Computed properties of SnHg3S4 (I-42m)

This crystal was built from SnHg3S4 (I-42m) by rearranging the Sn and Hg atoms into a pattern of space group I-4.

Method
VASP relaxed the cell in HSE06, with PBE PAW potentials (S, Sn_d, Hg), a 450 eV cutoff, Gaussian smearing of 0.02 eV, 25% exact exchange screened at 0.2 1/Å, and energies, forces and stresses corrected to twice the k-points along each axis by r2SCAN's change. A copy was also relaxed with r2SCAN (VASP) and the machine-learned potential PET-OMAD-S.

Computing times, on virtual CPUs of a shared Intel Xeon server
Method | k-points | One run
HSE06 (VASP) | 3×3×3 | 5 min on 6 CPUs
r2SCAN (VASP) | 6×6×6 | 3.5 min on 2 CPUs
SCAN (VASP) | 6×6×6 | 7.8 min on 1 CPU
HSEsol (VASP) | 3×3×3 | 3.7 min on 8 CPUs
PET-OMAD-S | n/a | under 1 s on 1 CPU
One run is the wall time to compute the 8-atom cell from scratch, at fixed geometry with those k-points, plus any analysis of its bands, orbitals and charges, which differs between methods. Semilocal runs correct the energies, forces and stresses of HSE06 (VASP) and HSEsol (VASP) for a coarse k-mesh, and a single run's time leaves them out.

A machine-learned potential finds that this structure, once disturbed, distorts and gains at least 5 meV per atom. Spin-orbit coupling is left out of the properties listed below, though the crystal holds Hg. The formation energy's elemental references include the S8 molecule. The HSE06 k-mesh is coarse, which can put its gap about 0.05 eV off.

Structure
The crystal is tetragonal (I-42m). Its primitive cell in POSCAR format:
SnHg3S4
1.0
-3.0358 3.0358 6.0499
3.0358 -3.0358 6.0499
3.0358 3.0358 -6.0499
S Hg Sn
4 3 1
Direct
0.8541 0.3541 0.9713
0.6459 0.6172 0.5
0.3828 0.8828 0.0287
0.1172 0.1459 0.5
0.5 0.5 0
0 0 0
0.75 0.25 0.5
0.25 0.75 0.5

Properties
Property | Method and value
Band gap (eV) | HSE06 gives 1.25, r2SCAN gives 0.69
Formation energy (eV/atom) | HSE06 gives −0.164, r2SCAN gives −0.163, PET-OMAD-S gives −0.169
Volume per atom (Å³) | HSE06 gives 27.88, r2SCAN gives 27.90, PET-OMAD-S gives 27.11
Harmonic-mean electron mass (m_e) | r2SCAN gives 0.306

In HSE06 the gap is indirect. Local-orbital LDA in the program SIESTA disagrees on the formation energy, giving −0.321 eV/atom.

Stability
At 0 K, PET-OMAD-S finds it unstable against strain.